Relaxed structures: CrS2

One point defect at a time was put into CrS2: S vacancy; Cr vacancy; S interstitial. The perfect cell has 24 atoms. Its lattice was held, and the atoms relaxed.

CrS2 (P63/mmc), relaxed in r2SCAN+rVV10 (our DFT code):
{"group": "P6_3/mmc", "cell": {"a": 3.035, "c": 12.333}, "sites": [["Cr", "2b", 0, 0, 0.25], ["S", "4f", "1/3", "2/3", 0.132]]}

CrS2 (P63/mmc), relaxed in LDA (CP2K):
{"group": "P6_3/mmc", "cell": {"a": 2.982, "c": 11.953}, "sites": [["Cr", "2b", 0, 0, 0.25], ["S", "4f", "1/3", "2/3", 0.6286]]}

A neutral S vacancy in CrS2 (P63/mmc), 24-atom cell, spin-polarized, relaxed in r2SCAN+rVV10 (our DFT code) (doubtful):
{"group": "P3m1", "cell": {"a": 6.071, "c": 12.333}, "sites": [["Cr", "1b", "1/3", "2/3", 0.2482], ["Cr", "1b", "1/3", "2/3", 0.7507], ["Cr", "3d", 0.332, 0.166, 0.7506], ["Cr", "3d", 0.3609, 0.1804, 0.2535], ["S", "1a", 0, 0, 0.3486], ["S", "1c", "2/3", "1/3", 0.6329], ["S", "1c", "2/3", "1/3", 0.8681], ["S", "3d", 0.0003, 0.5002, 0.1275], ["S", "3d", 0.0042, 0.5021, 0.3743], ["S", "3d", 0.1653, 0.3306, 0.8696], ["S", "3d", 0.1654, 0.3308, 0.6317]]}

A neutral S vacancy in CrS2 (P63/mmc), 24-atom cell, spin-polarized, relaxed in rVV10 (our DFT code) (doubtful):
{"group": "P3m1", "cell": {"a": 6.164, "c": 12.265}, "sites": [["Cr", "1b", "1/3", "2/3", 0.2487], ["Cr", "1b", "1/3", "2/3", 0.7516], ["Cr", "3d", 0.3333, 0.1667, 0.7516], ["Cr", "3d", 0.3512, 0.1756, 0.2507], ["S", "1a", 0, 0, 0.3495], ["S", "1c", "2/3", "1/3", 0.6312], ["S", "1c", "2/3", "1/3", 0.872], ["S", "3d", 0.1663, 0.3327, 0.8721], ["S", "3d", 0.1664, 0.3329, 0.631], ["S", "3d", 0.5, 0.0001, 0.1277], ["S", "3d", 0.5009, 0.0018, 0.3727]]}

A neutral Cr vacancy in CrS2 (P63/mmc), 24-atom cell, spin-polarized, relaxed in r2SCAN+rVV10 (VASP) (doubtful):
23
Lattice="6.0766 0 0 -3.0383 5.2625 0 0 0 12.31" pbc="T T T"
S -0.03 2.345 1.488
S 0.987 4.107 1.488
S 3.087 1.72 1.676
S -2.054 4.688 1.897
Cr 2.771 0.009 3.179
Cr 1.565 2.599 3.163
Cr 4.411 2.849 3.179
S -0.077 1.721 4.407
S 1.504 4.459 4.407
S 3.004 1.768 4.658
S -1.373 4.295 4.881
S 1.608 0.823 7.749
S 4.654 0.815 7.74
S 0.105 3.442 7.749
S 3.125 3.449 7.749
Cr -1.447 2.579 9.209
Cr 1.602 2.578 9.223
Cr -2.96 5.211 9.218
Cr 0.076 5.217 9.209
S 1.614 0.814 10.693
S 4.651 0.817 10.685
S 3.135 3.449 10.693
S 0.086 3.452 10.66

A neutral Cr vacancy in CrS2 (P63/mmc), 24-atom cell, spin-polarized, relaxed in rVV10 (our DFT code) (doubtful):
23
Lattice="6.1641 0 0 -3.082 5.3382 0 0 0 12.2653" pbc="T T T"
S 0.038 2.322 1.488
S 1.085 4.135 1.488
S 3.141 1.739 1.729
S -1.897 4.648 1.853
Cr 1.578 2.642 3.203
Cr -1.602 2.844 3.203
Cr -0.187 5.294 3.203
S -0.026 1.695 4.397
S 1.596 4.504 4.397
S 3.082 1.773 4.681
S -1.417 4.371 4.858
S 1.57 0.869 7.695
S 4.666 0.859 7.683
S 0.047 3.525 7.683
S 3.109 3.535 7.695
Cr -1.508 2.641 9.154
Cr 1.579 2.641 9.175
Cr -3.046 5.311 9.173
Cr 0.036 5.315 9.154
S 4.656 0.864 10.642
S 0.026 3.538 10.616
S 1.58 0.86 10.652
S 3.122 3.531 10.652

A neutral S interstitial in CrS2 (P63/mmc), 24-atom cell, relaxed in r2SCAN+rVV10 (our DFT code):
{"group": "P3m1", "cell": {"a": 6.071, "c": 12.333}, "sites": [["Cr", "1b", "1/3", "2/3", 0.2754], ["Cr", "1b", "1/3", "2/3", 0.7249], ["Cr", "3d", 0.3242, 0.1621, 0.72], ["Cr", "3d", 0.3323, 0.1661, 0.2684], ["S", "1a", 0, 0, 0.1484], ["S", "1a", 0, 0, 0.3845], ["S", "1c", "2/3", "1/3", 0.606], ["S", "1c", "2/3", "1/3", 0.8256], ["S", "1c", "2/3", "1/3", 0.9789], ["S", "3d", 0.0101, 0.5051, 0.1545], ["S", "3d", 0.165, 0.3301, 0.8414], ["S", "3d", 0.1684, 0.3368, 0.6044], ["S", "3d", 0.5022, 0.0044, 0.3869]]}

A neutral S interstitial in CrS2 (P63/mmc), 24-atom cell, relaxed in rVV10 (our DFT code):
{"group": "P3m1", "cell": {"a": 6.164, "c": 12.265}, "sites": [["Cr", "1b", "1/3", "2/3", 0.2759], ["Cr", "1b", "1/3", "2/3", 0.726], ["Cr", "3d", 0.3229, 0.1614, 0.7201], ["Cr", "3d", 0.332, 0.166, 0.2675], ["S", "1a", 0, 0, 0.1449], ["S", "1a", 0, 0, 0.3857], ["S", "1c", "2/3", "1/3", 0.6043], ["S", "1c", "2/3", "1/3", 0.826], ["S", "1c", "2/3", "1/3", 0.9817], ["S", "3d", 0.012, 0.506, 0.152], ["S", "3d", 0.1648, 0.3297, 0.8446], ["S", "3d", 0.1685, 0.3371, 0.6028], ["S", "3d", 0.5025, 0.0049, 0.3883]]}

A neutral S interstitial in CrS2 (P63/mmc), 24-atom cell, relaxed in LDA (CP2K):
{"group": "P3m1", "cell": {"a": 5.965, "c": 11.953}, "sites": [["Cr", "1b", "1/3", "2/3", 0.2787], ["Cr", "1b", "1/3", "2/3", 0.7223], ["Cr", "3d", 0.324, 0.162, 0.7174], ["Cr", "3d", 0.3322, 0.1661, 0.2705], ["S", "1a", 0, 0, 0.1471], ["S", "1a", 0, 0, 0.3898], ["S", "1c", "2/3", "1/3", 0.6007], ["S", "1c", "2/3", "1/3", 0.8248], ["S", "1c", "2/3", "1/3", 0.9833], ["S", "3d", 0.0118, 0.5059, 0.1534], ["S", "3d", 0.165, 0.3299, 0.8424], ["S", "3d", 0.1685, 0.337, 0.5987], ["S", "3d", 0.5026, 0.0052, 0.3921]]}
